Relaxed structures: Rh3Sn

In Rh3Sn, a fraction x of the Sn atoms was replaced by Ga. Every composition used one cell of 8 atoms with 2 of these sites, and the atoms and the lattice relaxed.

Rh3Sn (Fmmm), relaxed in PBEsol (our DFT code):
{"group": "Fmmm", "cell": {"a": 5.608, "b": 5.611, "c": 7.565}, "sites": [["Rh", "4a", 0, 0, 0], ["Rh", "8f", 0.25, 0.25, 0.25], ["Sn", "4b", 0, 0, 0.5]]}

Rh3Sn (Fmmm), relaxed in SCAN+rVV10 (VASP):
{"group": "Fmmm", "cell": {"a": 5.61, "b": 5.623, "c": 7.544}, "sites": [["Rh", "4a", 0, 0, 0], ["Rh", "8f", 0.25, 0.25, 0.25], ["Sn", "4b", 0, 0, 0.5]]}

Rh6GaSn (Cmmm), relaxed in PBEsol (our DFT code):
{"group": "Cmmm", "cell": {"a": 5.517, "b": 7.465, "c": 5.534}, "sites": [["Ga", "2b", 0, 0.5, 0], ["Rh", "2a", 0, 0, 0], ["Rh", "2c", 0, 0.5, 0.5], ["Rh", "8m", 0.25, 0.25, 0.2425], ["Sn", "2d", 0, 0, 0.5]]}

Rh6GaSn (Cmmm), relaxed in SCAN+rVV10 (VASP):
{"group": "Cmmm", "cell": {"a": 5.501, "b": 7.443, "c": 5.542}, "sites": [["Ga", "2b", 0, 0.5, 0], ["Rh", "2a", 0, 0, 0], ["Rh", "2c", 0, 0.5, 0.5], ["Rh", "8m", 0.25, 0.25, 0.2416], ["Sn", "2d", 0, 0, 0.5]]}

Rh6GaSn (Cmmm), relaxed in HSE06 (our DFT code):
{"group": "Cmmm", "cell": {"a": 5.562, "b": 7.365, "c": 5.582}, "sites": [["Ga", "2b", 0, 0.5, 0], ["Rh", "2a", 0, 0, 0], ["Rh", "2c", 0, 0.5, 0.5], ["Rh", "8m", 0.25, 0.25, 0.2422], ["Sn", "2d", 0, 0, 0.5]]}

Rh3Ga (Fmmm), relaxed in r2SCAN (our DFT code):
{"group": "Fmmm", "cell": {"a": 5.443, "b": 5.445, "c": 7.418}, "sites": [["Ga", "4b", 0, 0, 0.5], ["Rh", "4a", 0, 0, 0], ["Rh", "8f", 0.25, 0.25, 0.25]]}

Rh3Ga (Fmmm), relaxed in PBEsol (our DFT code):
{"group": "Fmmm", "cell": {"a": 5.413, "b": 5.414, "c": 7.399}, "sites": [["Ga", "4b", 0, 0, 0.5], ["Rh", "4a", 0, 0, 0], ["Rh", "8f", 0.25, 0.25, 0.25]]}

Rh3Ga (Fmmm), relaxed in HSE06 (our DFT code):
{"group": "Fmmm", "cell": {"a": 5.451, "b": 5.458, "c": 7.316}, "sites": [["Ga", "4b", 0, 0, 0.5], ["Rh", "4a", 0, 0, 0], ["Rh", "8f", 0.25, 0.25, 0.25]]}
